Hexagonal Sr2Ag2PSb from first principles

The starting structure is a calculated one from the Open Quantum Materials Database.

Method
Structure relaxed by r2SCAN in our DFT code. Relaxed separately: PBEsol (our DFT code), the machine-learned potential MACE-MPA-0 and the hybrid HSE12 (our DFT code).

Computing times, on virtual CPUs of a shared AMD EPYC server
Method | k-points | One run
r2SCAN (our DFT code) | 9×9×5 | 44 s on 1 CPU
r2SCAN (VASP) | 9×9×5 | not given
PBEsol (our DFT code) | 9×9×5 | 24 s on 1 CPU
r2SCAN+rVV10 (VASP) | 9×9×5 | not given
HSE06 (VASP) | 8×8×4 | not given
HSE12 (our DFT code) | 7×7×4 | 66 s on 4 CPUs
MACE-MPA-0 | n/a | under 1 s on 1 CPU
One run is the wall time to compute the 6-atom cell from scratch, at fixed geometry with those k-points, plus any analysis of its bands, orbitals and charges, which differs between methods. HSE06 (VASP) takes its exact exchange from every second k-point along each axis.

The formation energy's elemental references include orthorhombic P. HSE12 is a refit of the screened hybrid HSE06, with more exact exchange. The density of states is a broadened average over interpolated bands, and can be 20% or more from the value at the Fermi level itself.

Structure
{"space_group": "P-6m2 (No. 187)", "abc_angstrom": [4.614, 4.614, 8.483], "angles": [90, 90, 120], "sites": [["P", "1e", 0.6667, 0.3333, 0], ["Sr", "2g", 0, 0, 0.2377], ["Ag", "1c", 0.3333, 0.6667, 0], ["Ag", "1f", 0.6667, 0.3333, 0.5], ["Sb", "1d", 0.3333, 0.6667, 0.5]]}

Properties
Property | r2SCAN | PBEsol | MACE-MPA-0 | HSE12
Formation energy (eV/atom) | −0.846 | −0.739 | −0.732 | n/a
Volume per atom (Å³) | 26.07 | 25.09 | 26.20 | 26.12
Bulk modulus (GPa) | n/a | 54 | 48 | 51
Density of states at E_F (states/eV per atom) | 0.01 | 0.07 | n/a | n/a
Shear modulus (GPa) | n/a | 32 | 27 | 32
Debye temperature from elasticity (K) | n/a | 262 | 240 | 262
Highest phonon at Γ (cm⁻¹) | n/a | 199 | 181 | 192

It has no band gap in r2SCAN.

Stability
At 0 K, PBEsol finds no imaginary vibration at the zone centre.